Relaxed structures: Ni3Mn

Biaxial strain was applied to Ni3Mn in the (111) plane. Positive strain is tensile. The atoms and the rest of the lattice relaxed, so that the only stress is the imposed one.

Ni3Mn (Pm-3m), -1% biaxial strain in the (111) plane, spin-polarized, relaxed in PBEsol (VASP):
{"group": "R-3m", "cell": {"a": 4.907, "c": 6.102}, "sites": [["Mn", "3a", 0, 0, 0], ["Ni", "9e", 0, 0.5, 0]]}
